Relaxed structures: K2NaCuF6

In K2NaCuF6, one Cu atom in 4 was replaced by Au or Hg. All runs used one cell of 40 atoms, in which the atoms and the lattice relaxed.

Au substituting for Cu in K2NaCuF6 (Fm-3m), 1 in 4, spin-polarized, relaxed in PBEsol (Quantum ESPRESSO):
{"group": "R-3", "cell": {"a": 11.8, "c": 14.293}, "sites": [["Au", "3a", 0, 0, 0], ["Cu", "9e", 0, 0.5, 0], ["F", "18f", 0.0049, 0.2692, 0.267], ["F", "18f", 0.0242, 0.7794, 0.2474], ["F", "18f", 0.0375, 0.8796, 0.9161], ["F", "18f", 0.0875, 0.1794, 0.4109], ["K", "6c", 0, 0, 0.2522], ["K", "18f", 0.0178, 0.5066, 0.2485], ["Na", "3b", 0, 0, 0.5], ["Na", "9d", 0, 0.5, 0.5]]}

Hg substituting for Cu in K2NaCuF6 (Fm-3m), 1 in 4, spin-polarized, relaxed in PBEsol (Quantum ESPRESSO):
40
Lattice="-8.2901 0.015 -0.0124 0.0124 0.0331 8.3725 -0.015 8.367 0.0331" pbc="T T T"
F -6.063 0.044 0.03
Cu -4.151 0.01 0
Na -0.006 0.003 0.006
F -0.035 2.265 0.021
Na -4.158 4.194 0.016
Cu -0.013 4.186 0.022
F -8.281 6.122 0.012
F -4.117 1.911 0.094
F -1.885 4.214 0.371
F -7.975 4.214 1.895
F -4.128 8.291 1.935
K -2.012 1.949 1.96
K -6.258 2.064 1.997
K -6.304 6.38 2.049
F -4.701 4.32 2.098
K -2.052 6.318 2.09
F -0.021 0.012 2.271
F -2.12 3.831 3.713
F -4.669 2.112 4.146
Na -4.144 0.027 4.186
Cu 0.001 0.019 4.192
F -1.873 0.369 4.207
F -7.971 1.92 4.186
Hg -4.152 4.21 4.203
Na -0.007 4.203 4.209
F -0.333 6.501 4.219
F -6.431 8.052 4.198
F -3.635 6.309 4.259
F -6.184 4.59 4.692
F -8.268 0.042 6.101
K -6.252 2.103 6.315
F -3.603 4.101 6.307
K -2 2.041 6.356
K -2.046 6.357 6.408
K -6.292 6.472 6.445
F -4.176 0.13 6.47
F -0.329 4.207 6.51
F -6.419 4.206 8.034
F -4.187 6.51 8.311
F -2.241 8.376 8.375
